Relaxed structures: Sb6S2Te7

In Sb6S2Te7, one Te atom in 21 (site 2 of 4) was replaced by P or I. All runs used one cell of 45 atoms, in which the atoms and the lattice relaxed.

Sb6S2Te7 (C2/m), relaxed in r2SCAN (our DFT code):
{"group": "C2/m", "cell": {"a": 21.469, "b": 4.221, "c": 14.259, "beta": 130.75}, "sites": [["S", "4i", 0.0237, 0, 0.2377], ["Sb", "4i", 0.0194, 0.5, 0.3559], ["Sb", "4i", 0.132, 0, 0.9576], ["Sb", "4i", 0.1981, 0, 0.6991], ["Te", "2c", 0, 0, 0.5], ["Te", "4i", 0.118, 0.5, 0.0924], ["Te", "4i", 0.1692, 0.5, 0.8345], ["Te", "4i", 0.2075, 0.5, 0.5617]]}

Sb6S2Te7 (C2/m), relaxed in r2SCAN+D3(BJ) (our DFT code):
{"group": "C2/m", "cell": {"a": 20.715, "b": 4.198, "c": 13.976, "beta": 129.8}, "sites": [["S", "4i", 0.0303, 0, 0.2381], ["Sb", "4i", 0.0235, 0.5, 0.3564], ["Sb", "4i", 0.1289, 0, 0.9587], ["Sb", "4i", 0.1999, 0, 0.7002], ["Te", "2c", 0, 0, 0.5], ["Te", "4i", 0.1136, 0.5, 0.0957], ["Te", "4i", 0.1693, 0.5, 0.8361], ["Te", "4i", 0.2139, 0.5, 0.5644]]}

Sb6S2Te7 (C2/m), relaxed in HSE06 (VASP):
{"group": "C2/m", "cell": {"a": 21.56, "b": 4.184, "c": 14.3, "beta": 131.38}, "sites": [["S", "4i", 0.0226, 0, 0.2402], ["Sb", "4i", 0.0189, 0.5, 0.3573], ["Sb", "4i", 0.1333, 0, 0.9561], ["Sb", "4i", 0.1975, 0, 0.6994], ["Te", "2c", 0, 0, 0.5], ["Te", "4i", 0.1191, 0.5, 0.0891], ["Te", "4i", 0.1694, 0.5, 0.8339], ["Te", "4i", 0.207, 0.5, 0.5634]]}

P substituting for Te (site 2 of 4) in Sb6S2Te7 (C2/m), 1 in 21, relaxed in r2SCAN (our DFT code):
45
Lattice="-10.6329 -6.2954 -0.0713 10.6329 -6.2954 0.0713 1.3789 -6.2954 10.8152" pbc="T T T"
Sb -3.156 -8.416 0.437
Sb -3.273 -4.197 0.384
Sb 7.477 -6.273 0.509
Te 1.697 -10.492 0.96
Te 1.617 -6.366 0.991
Te 1.617 -2.028 0.991
Te 5.521 -8.372 1.843
Te -5.112 -6.317 1.772
Te 5.518 -4.197 1.835
S -1.743 -4.197 2.438
S -1.613 -12.47 2.48
S -1.613 -8.514 2.48
Sb -7.188 -8.443 3.201
Sb 3.558 -10.492 3.259
Sb 3.445 -6.246 3.272
Sb -2.785 -10.492 3.726
Sb -2.912 -6.231 3.85
Sb 7.721 -8.458 3.921
Te 2.054 -12.586 4.738
Te 2.054 -8.399 4.738
Te 2.017 -4.197 4.728
Te 6.108 -10.492 5.401
Te -4.62 -8.369 5.383
Te 6.013 -6.32 5.454
Te -0.778 -14.622 6.126
Te -0.711 -10.492 6.095
Te -0.778 -6.362 6.126
Sb -6.07 -10.492 7.034
Sb 4.222 -12.674 7.068
Sb 4.222 -8.311 7.068
Sb -2.293 -12.555 7.56
Sb 8.42 -10.492 7.628
Sb -2.293 -8.429 7.56
S 3.123 -14.624 8.301
S 3.123 -6.361 8.301
S 2.981 -10.492 8.353
Te -4.115 -14.708 8.988
P -4.354 -10.492 8.97
Te 6.518 -12.572 9.059
Te -0.211 -16.788 9.761
Te -0.254 -12.574 9.808
Te -0.254 -8.411 9.808
Sb -5.803 -12.442 10.23
Sb 4.83 -14.838 10.301
Sb 4.416 -10.492 10.44

P substituting for Te (site 2 of 4) in Sb6S2Te7 (C2/m), 1 in 21, relaxed in PBEsol (our DFT code):
45
Lattice="-9.9066 -6.237 -0.0152 9.9066 -6.237 0.0152 1.2284 -6.237 10.7067" pbc="T T T"
Sb -3.046 -4.158 0.35
Sb -2.835 -8.311 0.456
Sb 7.072 -6.242 0.471
Te 1.329 -6.335 0.941
Te 1.329 -1.981 0.941
Te 1.364 -10.395 0.981
Te 5.129 -8.295 1.781
Te -4.777 -6.258 1.766
Te 5.096 -4.158 1.751
S -1.375 -4.158 2.482
S -1.273 -12.463 2.572
S -1.273 -8.327 2.572
Sb 3.311 -10.395 3.225
Sb -6.676 -8.357 3.202
Sb 3.23 -6.196 3.218
Sb -2.502 -10.395 3.824
Sb 7.43 -8.356 3.849
Sb -2.476 -6.197 3.833
Te 1.71 -12.468 4.621
Te 1.71 -8.322 4.621
Te 1.733 -4.158 4.684
Te -4.34 -8.295 5.307
Te 5.567 -6.258 5.323
Te 5.606 -10.395 5.363
Te -0.572 -10.395 6.139
Te -0.563 -14.467 6.155
Te -0.563 -6.323 6.155
Sb 3.74 -12.499 6.897
Sb 3.74 -8.291 6.897
Sb -5.916 -10.395 6.952
Sb 7.884 -10.395 7.497
Sb -2.289 -12.344 7.601
Sb -2.289 -8.446 7.601
S 2.62 -14.571 8.125
S 2.509 -10.395 8.127
S 2.62 -6.219 8.125
P -3.939 -10.395 8.903
Te -3.889 -14.586 8.96
Te 6.018 -12.441 8.976
Te -0.024 -16.632 9.691
Te -0.12 -12.445 9.668
Te -0.12 -8.345 9.668
Sb 4.292 -14.664 10.186
Sb -5.615 -12.363 10.171
Sb 4.024 -10.395 10.283

P substituting for Te (site 2 of 4) in Sb6S2Te7 (C2/m), 1 in 21, relaxed in r2SCAN+D3(BJ) (our DFT code):
45
Lattice="-10.2862 -6.2462 -0.0781 10.2862 -6.2462 0.0781 1.3413 -6.2462 10.7439" pbc="T T T"
Sb -2.985 -8.343 0.419
Sb -3.123 -4.164 0.386
Sb 7.301 -6.231 0.497
Te 1.546 -10.41 0.989
Te 1.487 -6.338 0.991
Te 1.487 -1.991 0.991
Te -4.938 -6.271 1.744
Te 5.348 -8.303 1.822
Te 5.318 -4.164 1.809
S -1.548 -4.164 2.428
S -1.431 -12.392 2.475
S -1.431 -8.429 2.475
Sb 3.449 -10.41 3.239
Sb -6.933 -8.379 3.174
Sb 3.353 -6.196 3.252
Sb -2.621 -10.41 3.729
Sb -2.7 -6.195 3.846
Sb 7.587 -8.38 3.924
Te 1.905 -12.483 4.688
Te 1.905 -8.337 4.688
Te 1.888 -4.164 4.687
Te -4.476 -8.306 5.321
Te 5.908 -10.41 5.372
Te 5.81 -6.268 5.399
Te -0.672 -14.494 6.106
Te -0.639 -10.41 6.088
Te -0.672 -6.326 6.106
Sb 3.991 -12.559 6.998
Sb -5.932 -10.41 6.986
Sb 3.991 -8.261 6.998
Sb -2.279 -12.412 7.563
Sb 8.192 -10.41 7.579
Sb -2.279 -8.409 7.563
S 2.901 -14.519 8.235
S 2.901 -6.302 8.235
S 2.761 -10.41 8.263
Te -3.991 -14.605 8.939
P -4.135 -10.41 8.883
Te 6.295 -12.462 9.018
Te -0.078 -16.657 9.663
Te -0.162 -12.469 9.694
Te -0.162 -8.351 9.694
Sb -5.674 -12.374 10.188
Sb 4.612 -14.692 10.266
Sb 4.246 -10.41 10.363

P substituting for Te (site 2 of 4) in Sb6S2Te7 (C2/m), 1 in 21, relaxed in HSE06 (VASP):
45
Lattice="-10.621 -6.2412 -0.0322 10.621 -6.2412 0.0322 1.3381 -6.2412 10.7344" pbc="T T T"
Sb -3.314 -4.161 0.388
Sb -3.187 -8.344 0.461
Sb 7.434 -6.219 0.493
Te 1.72 -10.402 0.916
Te 1.646 -6.311 0.95
Te 1.646 -2.01 0.95
Te 5.499 -8.296 1.824
Te -5.122 -6.267 1.792
Te 5.5 -4.161 1.812
S -1.789 -4.161 2.437
S -1.656 -12.372 2.488
S -1.656 -8.432 2.488
Sb 3.541 -10.402 3.222
Sb -7.188 -8.366 3.205
Sb 3.433 -6.197 3.237
Sb -2.818 -10.402 3.722
Sb -2.936 -6.171 3.831
Sb 7.685 -8.391 3.863
Te 2.04 -12.476 4.685
Te 2.04 -8.328 4.685
Te 2.008 -4.161 4.682
Te 6.081 -10.402 5.343
Te -4.637 -8.299 5.361
Te 5.984 -6.264 5.393
Te -0.798 -14.493 6.102
Te -0.736 -10.402 6.071
Te -0.798 -6.311 6.102
Sb 4.209 -12.555 6.999
Sb -6.07 -10.402 6.99
Sb 4.209 -8.249 6.999
Sb -2.312 -12.45 7.513
Sb 8.392 -10.402 7.54
Sb -2.312 -8.354 7.513
S 3.116 -14.494 8.219
S 3.116 -6.311 8.219
S 2.988 -10.402 8.267
Te -4.136 -14.586 8.931
P -4.359 -10.402 8.92
Te 6.485 -12.46 8.964
Te -0.281 -16.643 9.731
Te -0.326 -12.462 9.77
Te -0.326 -8.342 9.77
Sb 4.805 -14.713 10.189
Sb -5.816 -12.333 10.157
Sb 4.416 -10.402 10.348

I substituting for Te (site 2 of 4) in Sb6S2Te7 (C2/m), 1 in 21, relaxed in r2SCAN (our DFT code):
45
Lattice="-10.7194 -6.4331 -0.0527 10.7194 -6.4332 0.0527 1.3719 -6.4332 10.8159" pbc="T T T"
Sb -3.248 -8.554 0.45
Sb 7.472 -6.457 0.503
Sb -3.062 -4.289 0.489
Te 1.616 -10.722 1.05
Te 1.721 -6.405 0.995
Te 1.721 -2.172 0.995
Te -5.175 -6.417 1.741
Te 5.545 -8.593 1.794
Te 5.532 -4.289 1.809
S -1.662 -4.289 2.513
S -1.729 -13.014 2.565
S -1.729 -8.429 2.565
Sb -6.948 -8.538 3.225
Sb 3.675 -10.722 3.26
Sb 3.772 -6.473 3.278
Sb 7.811 -8.477 3.84
Sb -2.908 -6.534 3.787
Sb -2.979 -10.722 3.987
Te 2.196 -12.849 4.702
Te 2.196 -8.595 4.702
Te 2.156 -4.289 4.709
Te -4.604 -12.859 5.359
Te -4.604 -8.585 5.359
Te 5.912 -10.722 5.493
Te -0.764 -10.722 6.049
Te -0.751 -15.026 6.115
Te -0.751 -6.418 6.115
Sb 4.25 -12.752 6.927
Sb 4.25 -8.692 6.927
Sb -6.802 -10.722 7.001
Sb -2.116 -12.95 7.515
Sb -2.116 -8.494 7.515
Sb 8.408 -10.722 7.68
S 3.129 -10.722 8.149
S 2.895 -15.169 8.308
S 2.895 -6.275 8.308
Te -4.152 -14.983 8.982
Te 6.567 -12.894 9.035
I -4.173 -10.722 8.985
Te -0.338 -17.155 9.849
Te -0.244 -12.91 9.81
Te -0.244 -8.534 9.81
Sb -6.306 -12.883 10.327
Sb 4.414 -14.994 10.38
Sb 4.777 -10.722 10.373

I substituting for Te (site 2 of 4) in Sb6S2Te7 (C2/m), 1 in 21, relaxed in PBEsol (our DFT code):
45
Lattice="-10.0935 -6.318 -0.0881 10.0935 -6.318 0.0881 1.328 -6.318 10.7216" pbc="T T T"
Sb -2.945 -8.432 0.412
Sb 7.148 -6.31 0.5
Sb -2.793 -4.212 0.46
Te 1.339 -10.53 1.075
Te 1.407 -6.277 1.084
Te 1.407 -2.148 1.084
Te -4.869 -6.298 1.681
Te 5.225 -8.444 1.769
Te 5.249 -4.212 1.8
S -1.421 -12.627 2.558
S -1.421 -8.433 2.558
S -1.398 -4.212 2.568
Sb 3.406 -10.53 3.238
Sb -6.592 -8.384 3.161
Sb 3.501 -6.358 3.249
Sb -2.584 -10.53 3.802
Sb -2.646 -6.364 3.798
Sb 7.448 -8.378 3.886
Te 1.89 -4.212 4.625
Te 1.879 -12.641 4.662
Te 1.879 -8.419 4.662
Te -4.387 -12.618 5.346
Te -4.387 -8.442 5.346
Te 5.694 -10.53 5.396
Te -0.53 -14.776 6.045
Te -0.473 -10.53 6.034
Te -0.53 -6.284 6.045
Sb -6.356 -10.53 6.791
Sb 3.908 -12.62 6.914
Sb 3.908 -8.44 6.914
Sb -1.944 -12.69 7.441
Sb -1.944 -8.37 7.441
Sb 7.945 -10.53 7.591
S 2.66 -14.71 8.164
S 2.742 -10.53 8.166
S 2.66 -6.35 8.164
Te -3.901 -14.712 8.922
I -3.905 -10.53 8.932
Te 6.192 -12.667 9.01
Te -0.091 -16.848 9.665
Te -0.009 -12.665 9.679
Te -0.009 -8.395 9.679
Sb 4.121 -14.681 10.344
Sb -5.972 -12.698 10.256
Sb 4.334 -10.53 10.272

I substituting for Te (site 2 of 4) in Sb6S2Te7 (C2/m), 1 in 21, relaxed in r2SCAN+D3(BJ) (our DFT code):
45
Lattice="-10.3451 -6.3693 -0.0801 10.3451 -6.3693 0.0801 1.3519 -6.3693 10.7518" pbc="T T T"
Sb -3.059 -8.478 0.421
Sb 7.286 -6.384 0.501
Sb -2.868 -4.246 0.469
Te 1.422 -10.615 1.093
Te 1.527 -6.334 1.054
Te 1.527 -2.158 1.054
Te -4.98 -6.347 1.698
Te 5.365 -8.514 1.778
Te 5.374 -4.246 1.804
S -1.475 -4.246 2.515
S -1.543 -12.836 2.558
S -1.543 -8.395 2.558
Sb 3.511 -10.615 3.241
Sb -6.734 -8.453 3.178
Sb 3.612 -6.409 3.258
Sb -2.735 -6.458 3.771
Sb -2.757 -10.615 3.888
Sb 7.61 -8.403 3.851
Te 1.997 -4.246 4.649
Te 2.021 -12.731 4.673
Te 2.021 -8.5 4.673
Te -4.445 -12.727 5.328
Te -4.445 -8.504 5.328
Te 5.751 -10.615 5.455
Te -0.595 -10.615 6.035
Te -0.62 -14.884 6.077
Te -0.62 -6.347 6.077
Sb 4.069 -12.661 6.9
Sb -6.575 -10.615 6.895
Sb 4.069 -8.57 6.9
Sb -2.001 -12.804 7.468
Sb -2.001 -8.427 7.468
Sb 8.138 -10.615 7.638
S 2.919 -10.615 8.142
S 2.735 -14.967 8.236
S 2.735 -6.264 8.236
Te -4.007 -14.827 8.943
I -4.02 -10.615 8.946
Te 6.338 -12.773 9.023
Te -0.186 -16.985 9.735
Te -0.08 -12.779 9.709
Te -0.08 -8.452 9.709
Sb -6.138 -12.768 10.275
Sb 4.52 -10.615 10.312
Sb 4.207 -14.832 10.355

I substituting for Te (site 2 of 4) in Sb6S2Te7 (C2/m), 1 in 21, relaxed in HSE06 (VASP):
45
Lattice="-10.778 -6.3802 -0.0072 10.778 -6.3802 0.0072 1.3338 -6.3802 10.7457" pbc="T T T"
Sb -3.303 -8.481 0.476
Sb 7.475 -6.406 0.483
Sb -3.148 -4.253 0.512
Te 1.691 -10.634 0.996
Te 1.793 -6.353 0.951
Te 1.793 -2.154 0.951
Te 5.557 -8.52 1.767
Te -5.221 -6.367 1.76
Te 5.534 -4.253 1.786
S -1.749 -4.253 2.528
S -1.792 -12.922 2.567
S -1.792 -8.346 2.567
Sb 3.695 -10.634 3.216
Sb -6.996 -8.471 3.233
Sb 3.782 -6.416 3.24
Sb 7.813 -8.41 3.788
Sb -2.965 -6.477 3.781
Sb -3.04 -10.634 4.021
Te 2.22 -12.737 4.646
Te 2.22 -8.53 4.646
Te 2.181 -4.253 4.665
Te -4.647 -12.75 5.349
Te -4.647 -8.517 5.349
Te 5.924 -10.634 5.431
Te -0.843 -10.634 6.036
Te -0.819 -14.903 6.1
Te -0.819 -6.364 6.1
Sb 4.271 -12.631 6.847
Sb 4.271 -8.636 6.847
Sb -6.82 -10.634 6.973
Sb -2.196 -12.85 7.49
Sb -2.196 -8.417 7.49
Sb 8.418 -10.634 7.603
S 3.16 -10.634 8.054
S 2.936 -15.053 8.231
S 2.936 -6.215 8.231
Te -4.204 -14.86 8.937
Te 6.574 -12.787 8.944
I -4.224 -10.634 8.94
Te -0.433 -17.014 9.821
Te -0.357 -12.804 9.791
Te -0.357 -8.463 9.791
Sb 4.456 -14.874 10.276
Sb -6.322 -12.773 10.269
Sb 4.813 -10.634 10.3
